Relaxed structures: IrWO5

Films of IrWO5 with (110) faces were cut to different thicknesses. Each has the bulk's composition, and bare surfaces. Indices refer to the conventional cell of the ordered crystal (Amm2). The in-plane lattice was held at the bulk's, and all atoms relaxed.

IrWO5 (Amm2), relaxed in PBE:
{"group": "Amm2", "cell": {"a": 3.79, "b": 3.947, "c": 12.451}, "sites": [["Ir", "2a", 0, 0, 0.1514], ["O", "2a", 0, 0, 0.3194], ["O", "2a", 0, 0, 0.6855], ["O", "2a", 0, 0, 0.9948], ["O", "2b", 0.5, 0, 0.1522], ["O", "2b", 0.5, 0, 0.8459], ["W", "2a", 0, 0, 0.8507]]}

The (110) surface of IrWO5 (Amm2), 4.1 Å film, relaxed in PBE:
21
Lattice="12.4514 0 0 0 5.4716 0 0 0 15.7336" pbc="T T F"
O 11.396 0.594 5.447
O 8.73 0.605 5.864
O 5.809 0.831 6.335
O 5.922 3.647 6.621
O 1.449 3.222 6.739
Ir 7.187 5.092 6.686
W 10.355 0.623 6.801
Ir 2.106 2.139 7.867
O 3.949 2.139 7.867
W 5.91 2.139 7.867
O 7.697 2.139 7.867
O 10.643 2.139 7.867
O 9.119 4.875 7.867
O 11.408 4.875 7.867
W 10.355 3.655 8.933
O 1.449 1.056 8.995
Ir 7.187 4.658 9.048
O 5.922 0.632 9.112
O 5.809 3.447 9.399
O 8.73 3.674 9.87
O 11.396 3.684 10.287

The (110) surface of IrWO5 (Amm2), 5.5 Å film, relaxed in PBE:
28
Lattice="12.4514 0 0 0 5.4716 0 0 0 17.1004" pbc="T T F"
O 11.889 1.298 5.503
O 4.455 3.112 5.801
O 7.071 2.6 6.363
O 5.56 0.575 6.517
Ir 7.53 0.93 6.804
O 1.404 3.282 6.798
O 9.44 1.31 6.997
W 11.242 1.063 7.076
W 4.977 2.204 7.147
O 11.58 4.899 7.579
O 7.734 4.81 7.652
O 3.368 1.854 7.9
Ir 1.466 2.182 8.11
O 11.894 2.304 8.473
O 5.668 3.401 8.627
Ir 7.692 3.523 8.991
O 9.594 3.85 9.201
O 1.508 0.895 9.449
O 5.354 0.806 9.521
W 11.203 3.501 9.954
W 5.017 4.642 10.025
O 3.215 4.395 10.103
O 7.63 2.422 10.303
Ir 1.304 4.775 10.296
O 11.785 5.129 10.583
O 0.845 3.104 10.737
O 10.681 2.592 11.299
O 5.663 4.406 11.598

The (110) surface of IrWO5 (Amm2), 6.8 Å film, relaxed in PBE:
35
Lattice="12.4514 0 0 0 5.4716 0 0 0 18.4671" pbc="T T F"
O 11.846 0.539 5.127
O 1.513 2.537 6.143
O 9.373 0.976 6.472
O 5.57 0.845 6.586
O 4.794 3.432 6.642
W 11.132 0.815 6.661
Ir 7.422 0.68 6.85
O 7.151 2.365 7.634
O 7.779 4.563 7.559
O 11.681 2.341 7.663
Ir 1.307 1.981 7.773
W 4.94 2.187 7.848
O 11.371 4.95 7.867
O 3.196 1.742 8.047
O 1.079 0.83 9.234
O 5.426 0.83 9.234
O 0.882 3.565 9.234
O 5.584 3.565 9.234
Ir 7.607 3.565 9.234
O 9.577 3.565 9.234
W 11.384 3.565 9.234
O 3.196 5.389 10.42
O 11.371 2.18 10.6
W 4.94 4.944 10.619
Ir 1.307 5.149 10.694
O 7.151 4.766 10.833
O 11.681 4.789 10.804
O 7.779 2.568 10.908
Ir 7.422 0.979 11.617
W 11.132 0.844 11.807
O 4.794 3.699 11.825
O 5.57 0.815 11.881
O 9.373 0.683 11.995
O 1.513 4.594 12.324
O 11.846 1.12 13.34
